Relaxed structures: NiMoO4

In NiMoO4, one Ni atom in 4 (site 1 of 2) was replaced by Be or Ta. All runs used one cell of 24 atoms, in which the atoms and the lattice relaxed.

Be substituting for Ni (site 1 of 2) in NiMoO4 (C2/m), 1 in 4, spin-polarized, relaxed in r2SCAN:
24
Lattice="4.7335 -4.3791 0.0222 4.7671 4.4154 -0.0479 -3.1029 -0.0669 6.9179" pbc="T T T"
Ni 4.759 2.733 -0.019
O 5.947 -1.363 0.478
O 1.345 -0.225 0.502
O 6.067 1.367 0.464
Mo 7.001 0.002 0.924
O 3.935 3.039 1.801
O 3.858 -3.098 1.854
Ni 0.666 -0.032 2.375
O 6.716 -0.029 2.841
O 1.931 1.379 2.873
O 1.904 -1.47 3.002
Mo 3.176 2.435 3.43
Mo 3.202 -2.519 3.466
O 4.432 -1.451 4.035
O 4.411 1.377 4.012
O -0.439 -0.001 4.086
Ni 5.686 -0.002 4.589
O 2.463 3.043 5.087
O 2.435 -3.059 5.266
Mo -0.622 -0.079 6.022
O 0.497 -1.439 6.242
Be 1.892 -2.089 6.369
O 0.336 1.283 6.449
O 5.11 -0.202 6.487

Be substituting for Ni (site 1 of 2) in NiMoO4 (C2/m), 1 in 4, spin-polarized, relaxed in PBEsol:
24
Lattice="4.6981 -4.3322 0.0021 4.7215 4.3571 -0.063 -3.1021 -0.0584 6.932" pbc="T T T"
Ni 4.713 2.693 -0.035
O 6.005 1.359 0.44
O 5.908 -1.371 0.468
O 1.314 -0.209 0.518
Mo 6.965 0.001 0.894
O 3.831 -3.068 1.82
O 3.894 3.008 1.77
Ni 0.655 -0.025 2.376
O 6.657 -0.025 2.833
O 1.888 1.363 2.87
O 1.869 -1.442 2.975
Mo 3.157 -2.507 3.449
Mo 3.139 2.426 3.423
O 4.396 -1.435 4.015
O 4.375 1.355 4.002
O -0.448 -0.015 4.078
Ni 5.613 -0.013 4.56
O 2.415 3.012 5.1
O 2.4 -3.032 5.254
Mo -0.662 -0.074 6.031
O 0.455 -1.436 6.26
Be 1.841 -2.1 6.393
O 5.052 -0.193 6.441
O 0.314 1.288 6.444

Be substituting for Ni (site 1 of 2) in NiMoO4 (C2/m), 1 in 4, spin-polarized, relaxed in r2SCAN+rVV10:
24
Lattice="4.7222 -4.3558 0.0138 4.7504 4.3861 -0.0459 -3.0985 -0.0565 6.9038" pbc="T T T"
Ni 4.741 2.718 -0.019
O 5.932 -1.374 0.484
O 1.338 -0.211 0.506
O 6.041 1.361 0.461
Mo 6.982 -0.001 0.914
O 3.847 -3.071 1.829
O 3.915 3.023 1.789
Ni 0.658 -0.024 2.366
O 6.699 -0.024 2.835
O 1.915 1.374 2.871
O 1.89 -1.454 2.989
Mo 3.19 -2.502 3.447
Mo 3.165 2.425 3.424
O 4.425 -1.439 4.018
O 4.404 1.369 3.999
O -0.438 -0.001 4.072
Ni 5.67 0 4.572
O 2.455 3.025 5.084
O 2.431 -3.039 5.249
Mo -0.625 -0.074 6.01
O 0.485 -1.441 6.235
Be 1.879 -2.091 6.365
O 0.336 1.288 6.429
O 5.088 -0.186 6.458

Ta substituting for Ni (site 1 of 2) in NiMoO4 (C2/m), 1 in 4, spin-polarized, relaxed in r2SCAN:
24
Lattice="4.8145 -4.3533 -0.0427 4.8145 4.3533 -0.0427 -3.1888 0 7.1456" pbc="T T T"
Ta 4.814 -2.608 -0.043
Ni 4.814 2.773 -0.043
O 6.101 -1.399 0.54
O 1.213 0.034 0.472
O 6.088 1.387 0.526
Mo 7.151 0.138 1.003
O 3.987 -3.023 1.734
O 3.943 3.034 1.835
Ni 0.754 -0.099 2.47
O 6.852 -0.014 2.949
O 1.973 -1.454 3.027
O 1.968 1.38 2.992
Mo 3.22 -2.579 3.53
Mo 3.22 2.444 3.53
O 4.467 -1.454 4.033
O -0.412 -0.014 4.112
O 4.472 1.38 4.068
Ni 5.686 -0.099 4.59
O 2.497 3.034 5.225
O 2.453 -3.023 5.326
Mo -0.711 0.138 6.058
O 0.339 -1.399 6.521
O 0.352 1.387 6.535
O 5.227 0.034 6.588

Ta substituting for Ni (site 1 of 2) in NiMoO4 (C2/m), 1 in 4, spin-polarized, relaxed in PBEsol (doubtful):
24
Lattice="4.7811 -4.3212 -0.0598 4.7811 4.3212 -0.0598 -3.1918 0 7.1805" pbc="T T T"
Ta 4.781 -2.665 -0.06
Ni 4.781 2.656 -0.06
O 1.217 0.012 0.437
O 6.058 -1.409 0.521
O 6.053 1.36 0.509
Mo 7.104 0.07 0.978
O 3.917 -2.926 1.729
O 3.92 3.06 1.858
Ni 0.752 -0.097 2.496
O 6.799 0.054 2.901
O 1.931 -1.441 3.006
O 1.926 1.368 2.975
Mo 3.185 -2.527 3.53
Mo 3.185 2.435 3.53
O 4.439 -1.441 4.055
O 4.445 1.368 4.086
O -0.428 0.054 4.16
Ni 5.618 -0.097 4.565
O 2.451 3.06 5.203
O 2.454 -2.926 5.332
Mo -0.734 0.07 6.083
O 0.312 -1.409 6.54
O 5.153 0.012 6.624
O 0.317 1.36 6.552

Ta substituting for Ni (site 1 of 2) in NiMoO4 (C2/m), 1 in 4, spin-polarized, relaxed in r2SCAN+rVV10 (doubtful):
24
Lattice="4.8058 -4.3277 -0.0504 4.8058 4.3277 -0.0504 -3.1946 0 7.1411" pbc="T T T"
Ta 4.806 -2.586 -0.05
Ni 4.806 2.757 -0.05
O 6.098 -1.386 0.522
O 1.21 0.027 0.473
O 6.068 1.385 0.517
Mo 7.147 0.15 0.993
O 3.992 -3.001 1.737
O 3.932 3.015 1.822
Ni 0.743 -0.089 2.456
O 6.832 -0.035 2.94
O 1.963 -1.451 3.014
O 1.953 1.369 2.982
Mo 3.208 -2.57 3.52
Mo 3.208 2.432 3.52
O 4.453 -1.451 4.027
O -0.415 -0.035 4.1
O 4.464 1.369 4.059
Ni 5.674 -0.089 4.585
O 2.485 3.015 5.219
O 2.425 -3.001 5.304
Mo -0.73 0.15 6.048
O 0.319 -1.386 6.518
O 0.349 1.385 6.523
O 5.207 0.027 6.568
